Relaxed structures: MnFe2Co2

Shear strain was applied to MnFe2Co2 between [010] and [001]. The strain is the decrease of the right angle between them, in hundredths of a radian. Indices refer to the conventional cell of the ordered crystal (Fmm2). Only the atoms relaxed in the strained cells.

MnFe2Co2 (Fmm2), +1.12% shear strain between [010] and [001], spin-polarized, relaxed in PBEsol (Quantum ESPRESSO):
{"group": "Cm", "cell": {"a": 3.964, "b": 2.762, "c": 10.087, "beta": 100.69}, "sites": [["Co", "2a", 0.1005, 0.5, 0.2002], ["Co", "2a", 0.2989, 0.5, 0.5996], ["Fe", "2a", 0.001, 0, 0.0002], ["Fe", "2a", 0.1995, 0, 0.3999], ["Mn", "2a", 0.4001, 0, 0.8002]]}

MnFe2Co2 (Fmm2), +2.25% shear strain between [010] and [001], spin-polarized, relaxed in PBEsol (Quantum ESPRESSO):
{"group": "Cm", "cell": {"a": 3.964, "b": 2.762, "c": 10.066, "beta": 100.06}, "sites": [["Co", "2a", 0.1009, 0.5, 0.2003], ["Co", "2a", 0.298, 0.5, 0.5995], ["Fe", "2a", 0.0019, 0, 0.0002], ["Fe", "2a", 0.1991, 0, 0.3999], ["Mn", "2a", 0.4001, 0, 0.8002]]}

MnFe2Co2 (Fmm2), +3.38% shear strain between [010] and [001], spin-polarized, relaxed in PBEsol (Quantum ESPRESSO):
{"group": "Cm", "cell": {"a": 3.964, "b": 2.762, "c": 10.045, "beta": 99.44}, "sites": [["Co", "2a", 0.1012, 0.5, 0.2002], ["Co", "2a", 0.2973, 0.5, 0.5996], ["Fe", "2a", 0.0026, 0, 0.0001], ["Fe", "2a", 0.1986, 0, 0.3999], ["Mn", "2a", 0.4003, 0, 0.8002]]}
